Crystal record: Mg5SSe3Te (Imm2)

Mg5SSe3Te was derived from Zn5SSe3Te (Imm2; itself made from Zn5Se4Te by substitution) by replacing Zn by Mg.

How was it computed?
Quantum ESPRESSO relaxed the cell in PBEsol, with GBRV 1.5 ultrasoft PBEsol pseudopotentials, cutoffs of 45 Ry for the orbitals and 360 Ry for the density, and Gaussian smearing of 0.02 eV. A copy was also relaxed with the machine-learned potential MACE-MPA-0.

Computing times, on virtual CPUs of a shared server
Method | k-points | One run
PBEsol (Quantum ESPRESSO) | 6×6×6 | 2 min on 8 CPUs
MACE-MPA-0 | n/a | under 1 s on 1 CPU
One run is the wall time to compute the 10-atom cell from scratch, at fixed geometry with those k-points, plus any analysis of its bands, orbitals and charges, which differs between methods.

Spin-orbit coupling is left out of the properties listed below, though the crystal holds Te. The formation energy's elemental references include the S8 molecule.

Where are the atoms?
The crystal is orthorhombic (Imm2). Its primitive cell in POSCAR format:
Mg5SSe3Te
1.0
0 4.245 0
4.2432 0 0
-2.1216 2.1225 -14.8029
S Mg Se Te
1 5 3 1
Direct
0.644 0.856 0.712
0.8049 0.1951 0.3902
0.1878 0.8122 0.6244
0.6006 0.3994 0.7987
0.0026 0.9974 0.9948
0.404 0.596 0.192
0.0518 0.4482 0.8964
0.4533 0.0467 0.0934
0.8546 0.6454 0.2908
0.2463 0.2537 0.5073

What does the calculation predict?
Property | PBEsol | MACE-MPA-0
Band gap (eV) | 1.72 | n/a
Formation energy (eV/atom) | −1.157 | −1.207
Volume per atom (Å³) | 26.66 | 27.64
Bulk modulus (GPa) | n/a | 48
Harmonic-mean electron mass (m_e) | 0.207 | n/a

In PBEsol the gap is indirect; the valence edge is mainly Te p.

What is known of its stability?
At 0 K, MACE-MPA-0 finds no imaginary vibration in a supercell of 40 atoms.